Relaxed structures: GeSiN2O

One point defect at a time was put into GeSiN2O: O vacancy (next to 2 Si); Ge vacancy; Cu interstitial. The perfect cell has 30 atoms. Its lattice was held, and the atoms relaxed.

A neutral Ge vacancy in GeSiN2O (Cm), 30-atom cell, spin-polarized, relaxed in PBE (VASP):
29
Lattice="4.5839 2.8825 5.034 -4.5839 2.8825 5.034 0 -5.6283 5.034" pbc="T T T"
O 0.011 1.076 3.503
Si -1.594 0.921 3.841
Si 1.604 0.876 3.885
N 1.859 0.752 5.61
N -1.827 0.855 5.557
O 0.008 -1.485 6.144
Ge -1.611 -0.784 6.386
Ge 2.945 2.027 6.4
Ge -2.902 2.097 6.405
Ge 1.642 -0.88 6.453
N -2.512 -3.398 8.167
N -2.054 -0.574 8.171
N 2.107 -0.565 8.205
N -2.476 2.246 8.198
N 2.497 2.273 8.182
N 2.511 -3.396 8.455
O 0.017 1.164 8.538
Si -2.959 -1.867 8.888
Si 3.024 -1.856 8.922
Si -1.561 0.925 8.904
Si 1.607 0.963 8.903
N 2.661 -1.956 10.628
N -2.816 -1.879 10.618
N -1.787 0.841 10.63
N 1.865 0.893 10.6
O -0.167 -1.192 11.055
O 0.025 4.347 11.183
Ge 1.493 -0.719 11.431
O 0.028 1.287 13.648

A neutral Cu interstitial in GeSiN2O (Cm), 30-atom cell, relaxed in PBE (VASP):
31
Lattice="4.5839 2.8825 5.034 -4.5839 2.8825 5.034 0 -5.6283 5.034" pbc="T T T"
O 0.081 1.116 3.506
Si -1.496 0.94 3.939
Si 1.657 0.94 3.939
N -1.679 0.875 5.656
N 1.84 0.875 5.656
O 0.081 -1.547 6.232
Ge -1.513 -0.768 6.486
Ge 1.674 -0.768 6.486
Ge -2.859 2.052 6.478
Ge 3.02 2.052 6.478
N -2.414 -3.373 8.277
N 2.575 -3.373 8.277
N -2.014 -0.535 8.281
N 2.175 -0.535 8.281
N -2.401 2.305 8.275
N 2.562 2.305 8.275
O 0.081 1.13 8.509
Si -2.908 -1.855 8.986
Si 3.069 -1.855 8.986
Si -1.5 0.99 8.956
Si 1.661 0.99 8.956
N -2.705 -1.915 10.695
N 2.866 -1.915 10.695
N -1.628 0.968 10.714
N 1.789 0.968 10.714
Cu 0.081 2.095 11.198
O 0.081 -1.447 11.291
O 0.081 4.116 11.317
Ge -1.541 -0.742 11.526
Ge 1.702 -0.742 11.526
O 0.081 1.233 13.606
